Computed properties of Rb2YSbTe4 (P2/m)

This crystal was modelled from K2YSbTe4 (P2/m) by replacing K by Rb.

How was it computed?
The geometry is from r2SCAN (our DFT code, 500 eV cutoff) under symmetry constraints. Single-point runs followed with G0W0@r2SCAN (VASP). Values from PBEsol (our DFT code) follow a separate relaxation.

Computing times, on virtual CPUs of a shared AMD EPYC server
Method | k-points | One run
r2SCAN (our DFT code) | 3×5×3 | 56 s on 1 CPU
PBEsol (our DFT code) | 3×5×3 | 33 s on 1 CPU
rSCAN (GPAW) | 3×5×3 | not given
HLE17 (VASP) | 3×5×3 | not given
HSE06 (VASP) | 2×3×2 | not given
revPBE0 (our DFT code) | 2×3×2 | 75 s on 1 CPU
G0W0@r2SCAN (VASP) | 2×4×2 | not given
evGW0@r2SCAN (VASP) | 2×4×2 | not given
One run is the wall time to compute the 8-atom cell from scratch, at fixed geometry with those k-points, plus any analysis of its bands, orbitals and charges, which differs between methods.

The G0W0@r2SCAN gap is rough, as its basis and k-mesh aren't fully converged. Spin-orbit coupling is left out of the properties listed below, though the crystal holds Sb and Te.

Where are the atoms?
Monoclinic, P2/m (No. 10), with a = 7.878 Å, b = 4.520 Å, c = 8.870 Å, β = 107.0°
Rb 1a (0, 0, 0), 1e (1/2, 1/2, 0)
Y 1f (0, 1/2, 1/2)
Sb 1g (1/2, 0, 1/2)
Te 2m (0.234, 0, 0.699), 2n (0.267, 1/2, 0.302)

Rb has 6 Te at 3.66 Å; Y has 6 Te at 3.11 Å; Sb has 6 Te at 3.11 Å.

What is known of its stability?
At 0 K, r2SCAN finds no imaginary vibration at the zone centre.

What does the calculation predict?
Band gap (eV): r2SCAN gives 1.47, G0W0@r2SCAN gives 1.95, PBEsol gives 1.24
Formation energy (eV/atom): r2SCAN gives −1.140, PBEsol gives −0.947
Volume per atom (Å³): r2SCAN gives 37.76, PBEsol gives 36.25
Mean static permittivity: PBEsol gives 22.3
Bulk modulus (GPa): PBEsol gives 29
Mean electronic permittivity: r2SCAN gives 8.05, PBEsol gives 9.24

In r2SCAN the gap is indirect; the valence edge is mainly Te p. The self-consistent evGW0@r2SCAN in the program VASP gives a band gap of 1.99 eV.